Relaxed structures: MoSbF6

The Mo and Sb atoms of MoSbF6 were arranged in different patterns on the sites that they share. All patterns used one cell of 24 atoms with 6 of these sites, and the atoms and the lattice relaxed.

MoSbF6 (R-3), spin-polarized, relaxed in PBEsol (VASP):
{"group": "R-3", "cell": {"a": 5.491, "c": 14.89}, "sites": [["F", "18f", 0.0147, 0.6284, 0.2475], ["Mo", "3b", 0, 0, 0.5], ["Sb", "3a", 0, 0, 0]]}
